Relaxed structures: TaPt2S3Se3

In TaPt2S3Se3, every Pt atom was replaced by Mo or Hf. Each began in the structure of TaPt2S3Se3, and the atoms and the lattice relaxed within its symmetry.

TaPt2S3Se3 (Cm), relaxed in r2SCAN+rVV10 (VASP):
{"group": "Cm", "cell": {"a": 13.026, "b": 3.557, "c": 8.418, "beta": 105.92}, "sites": [["Pt", "2a", 0.0036, 0, 0.0041], ["Pt", "2a", 0.1786, 0.5, 0.3546], ["S", "2a", 0.1332, 0.5, 0.0554], ["S", "2a", 0.1894, 0.5, 0.6481], ["S", "2a", 0.3125, 0, 0.3474], ["Se", "2a", 0.0346, 0, 0.3117], ["Se", "2a", 0.3652, 0, 0.9595], ["Se", "2a", 0.4693, 0.5, 0.6945], ["Ta", "2a", 0.3136, 0, 0.6248]]}

TaMo2S3Se3 (Cm), unstable to distortion according to a learned potential, relaxed in r2SCAN+rVV10 (VASP):
{"group": "Cm", "cell": {"a": 13.733, "b": 3.326, "c": 8.649, "beta": 111.96}, "sites": [["Mo", "2a", 0.3496, 0, 0.6921], ["Mo", "2a", 0.4715, 0.5, 0.9551], ["S", "2a", 0.2026, 0.5, 0.6467], ["S", "2a", 0.3088, 0, 0.3732], ["S", "2a", 0.3497, 0, 0.9689], ["Se", "2a", 0.0234, 0, 0.2899], ["Se", "2a", 0.1297, 0.5, 0.0319], ["Se", "2a", 0.4848, 0.5, 0.6789], ["Ta", "2a", 0.18, 0.5, 0.3633]]}

TaMo2S3Se3 (Cm), unstable to distortion according to a learned potential, relaxed in rev-vdW-DF2 (VASP):
{"group": "Cm", "cell": {"a": 13.666, "b": 3.301, "c": 8.574, "beta": 111.92}, "sites": [["Mo", "2a", 0.3435, 0, 0.6844], ["Mo", "2a", 0.4706, 0.5, 0.9555], ["S", "2a", 0.1983, 0.5, 0.6511], ["S", "2a", 0.3144, 0, 0.3689], ["S", "2a", 0.3469, 0, 0.9689], ["Se", "2a", 0.0252, 0, 0.2906], ["Se", "2a", 0.1303, 0.5, 0.0328], ["Se", "2a", 0.4842, 0.5, 0.6773], ["Ta", "2a", 0.1866, 0.5, 0.3705]]}

TaHf2S3Se3 (Cm), relaxed in rev-vdW-DF2 (VASP):
{"group": "Cm", "cell": {"a": 13.514, "b": 3.571, "c": 8.717, "beta": 107.42}, "sites": [["Hf", "2a", 0.0018, 0, 0.999], ["Hf", "2a", 0.1708, 0.5, 0.3371], ["S", "2a", 0.1381, 0.5, 0.0329], ["S", "2a", 0.2005, 0.5, 0.6391], ["S", "2a", 0.3079, 0, 0.3676], ["Se", "2a", 0.0205, 0, 0.3121], ["Se", "2a", 0.3492, 0, 0.9667], ["Se", "2a", 0.4785, 0.5, 0.6837], ["Ta", "2a", 0.3326, 0, 0.6619]]}

TaHf2S3Se3 (Cm), held on the lattice of TaPt2S3Se3, relaxed in r2SCAN+rVV10 (VASP):
{"group": "Cm", "cell": {"a": 13.025, "b": 3.557, "c": 8.418, "beta": 105.91}, "sites": [["Hf", "2a", 0.0019, 0, 0.9985], ["Hf", "2a", 0.1709, 0.5, 0.3365], ["S", "2a", 0.1407, 0.5, 0.0275], ["S", "2a", 0.1974, 0.5, 0.6437], ["S", "2a", 0.3102, 0, 0.3629], ["Se", "2a", 0.0188, 0, 0.3159], ["Se", "2a", 0.3476, 0, 0.9729], ["Se", "2a", 0.4802, 0.5, 0.6796], ["Ta", "2a", 0.3321, 0, 0.6625]]}

TaHf2S3Se3 (Cm), held on the lattice of TaPt2S3Se3, relaxed in rev-vdW-DF2 (VASP):
{"group": "Cm", "cell": {"a": 12.743, "b": 3.568, "c": 8.3, "beta": 103.94}, "sites": [["Hf", "2a", 0.0021, 0, 0.9976], ["Hf", "2a", 0.1719, 0.5, 0.3367], ["S", "2a", 0.1432, 0.5, 0.0236], ["S", "2a", 0.1942, 0.5, 0.6475], ["S", "2a", 0.3134, 0, 0.3603], ["Se", "2a", 0.0166, 0, 0.3183], ["Se", "2a", 0.3449, 0, 0.9773], ["Se", "2a", 0.4823, 0.5, 0.6755], ["Ta", "2a", 0.3314, 0, 0.6632]]}
